Relaxed structures: Y8P3Se4S

In Y8P3Se4S, one Y atom in 16 (next to 2 P, 1 S and 3 Se) was replaced by Sc or Er. All runs used one cell of 32 atoms, in which the atoms and the lattice relaxed.

Y8P3Se4S (R-3m), relaxed in r2SCAN:
{"group": "R-3m", "cell": {"a": 8.019, "c": 20.032}, "sites": [["P", "9d", 0, 0.5, 0.5], ["S", "3b", 0, 0, 0.5], ["Se", "3a", 0, 0, 0], ["Se", "9e", 0, 0.5, 0], ["Y", "6c", 0, 0, 0.2425], ["Y", "18h", 0.0042, 0.5021, 0.7574]]}

Y8P3Se4S (R-3m), relaxed in PBEsol:
{"group": "R-3m", "cell": {"a": 7.919, "c": 19.767}, "sites": [["P", "9d", 0, 0.5, 0.5], ["S", "3b", 0, 0, 0.5], ["Se", "3a", 0, 0, 0], ["Se", "9e", 0, 0.5, 0], ["Y", "6c", 0, 0, 0.2432], ["Y", "18h", 0.0028, 0.5014, 0.7569]]}

Y8P3Se4S (R-3m), relaxed in HSE06:
{"group": "R-3m", "cell": {"a": 7.988, "c": 19.983}, "sites": [["P", "9d", 0, 0.5, 0.5], ["S", "3b", 0, 0, 0.5], ["Se", "3a", 0, 0, 0], ["Se", "9e", 0, 0.5, 0], ["Y", "6c", 0, 0, 0.2424], ["Y", "18h", 0.0041, 0.502, 0.7576]]}

Sc substituting for Y (next to 2 P, 1 S and 3 Se) in Y8P3Se4S (R-3m), 1 in 16, relaxed in r2SCAN:
32
Lattice="4 -6.9235 0.0002 3.996 6.9212 0 -3.997 -2.3065 13.3147" pbc="T T T"
Y 4.001 -4.644 1.812
Y 1.974 -1.14 1.812
Y 6.023 -1.143 1.812
Y 3.997 2.307 1.814
P 2.002 -5.77 3.328
S 4.005 -2.312 3.34
P 1.999 1.16 3.341
P 3.991 4.61 3.341
Y 1.977 -3.48 4.855
Y -0.003 0.002 4.856
Y 4.002 0.028 4.855
Y 2.024 3.445 4.888
Se 2.003 -8.019 6.7
Se 0.053 -4.644 6.696
Se 3.95 -4.647 6.7
Se 2.002 -1.156 6.652
Y 0.003 -2.338 8.452
Y 4.001 -2.31 8.453
Y 2.027 1.167 8.452
Sc 1.948 -5.739 8.56
P 0.037 -6.903 9.948
P 2.001 -3.502 9.948
S -0.038 0.022 9.938
P 1.999 3.46 9.977
Y 0.007 -4.618 11.49
Y -2.02 -1.159 11.487
Y 2.03 -1.172 11.456
Y -0.006 2.329 11.487
Se 0.007 -2.304 13.302
Se 3.995 -2.307 13.301
Se 1.999 1.145 13.302
Se -1.998 1.154 13.312

Sc substituting for Y (next to 2 P, 1 S and 3 Se) in Y8P3Se4S (R-3m), 1 in 16, relaxed in PBEsol:
32
Lattice="3.9496 -6.8366 0.0005 3.9459 6.8344 0 -3.9463 -2.2779 13.1404" pbc="T T T"
Y 3.951 -4.576 1.779
Y 1.957 -1.13 1.779
Y 5.938 -1.134 1.779
Y 3.946 2.278 1.777
P 1.976 -5.697 3.284
S 3.956 -2.284 3.298
P 1.974 1.147 3.298
P 3.939 4.551 3.298
Y 1.96 -3.43 4.799
Y -0.001 0.001 4.802
Y 3.951 0.017 4.799
Y 1.991 3.407 4.842
Se 1.978 -7.908 6.617
Se 0.059 -4.59 6.612
Se 3.891 -4.593 6.617
Se 1.976 -1.141 6.566
Y 0.001 -2.3 8.332
Y 3.952 -2.282 8.331
Y 1.993 1.149 8.332
Sc 1.939 -5.676 8.432
P 0.039 -6.815 9.815
P 1.976 -3.461 9.815
S -0.038 0.022 9.806
P 1.974 3.417 9.847
Y 1.996 -1.152 11.312
Y -1.986 -1.142 11.348
Y -0.004 2.291 11.348
Y 0.006 -4.56 11.353
Se 0.009 -2.275 13.128
Se 3.944 -2.277 13.127
Se -1.973 1.139 13.137
Se 1.974 1.129 13.128

Sc substituting for Y (next to 2 P, 1 S and 3 Se) in Y8P3Se4S (R-3m), 1 in 16, relaxed in HSE06:
32
Lattice="3.9837 -6.8953 0.0005 3.9796 6.8929 0 -3.9802 -2.2973 13.2818" pbc="T T T"
Y 3.985 -4.624 1.811
Y 1.967 -1.135 1.81
Y 5.997 -1.139 1.811
Y 3.981 2.297 1.812
P 1.993 -5.746 3.32
S 3.989 -2.303 3.332
P 1.991 1.156 3.333
P 3.974 4.591 3.333
Y 1.971 -3.464 4.839
Y -0.002 0.001 4.84
Y 3.986 0.025 4.839
Y 2.015 3.432 4.874
Se 1.994 -1.151 6.635
Se 1.996 -7.98 6.687
Se 0.057 -4.628 6.681
Se 3.929 -4.631 6.687
Y 0.003 -2.329 8.435
Y 3.985 -2.301 8.435
Y 2.018 1.162 8.435
Sc 1.942 -5.716 8.543
P 0.039 -6.874 9.922
P 1.993 -3.49 9.922
S -0.04 0.023 9.911
P 1.991 3.446 9.953
Y 2.021 -1.167 11.422
Y 0.006 -4.599 11.46
Y -2.01 -1.155 11.457
Y -0.004 2.318 11.457
Se 0.009 -2.294 13.269
Se 3.978 -2.297 13.268
Se -1.99 1.149 13.279
Se 1.991 1.139 13.269
